Relaxed structures: Sn3ZnO4

In Sn3ZnO4, a fraction x of the Sn atoms was replaced by Ge. Every composition used one cell of 8 atoms with 3 of these sites, and the atoms and the lattice relaxed.

Sn3ZnO4 (Pmm2), relaxed in rVV10:
{"group": "Pmm2", "cell": {"a": 3.889, "b": 7.797, "c": 4.841}, "sites": [["O", "1c", 0.5, 0, 0.0144], ["O", "1d", 0.5, 0.5, 0.0148], ["O", "2g", 0, 0.2527, 0.0143], ["Sn", "1b", 0, 0.5, 0.2581], ["Sn", "2h", 0.5, 0.2526, 0.778], ["Zn", "1a", 0, 0, 0.128]]}
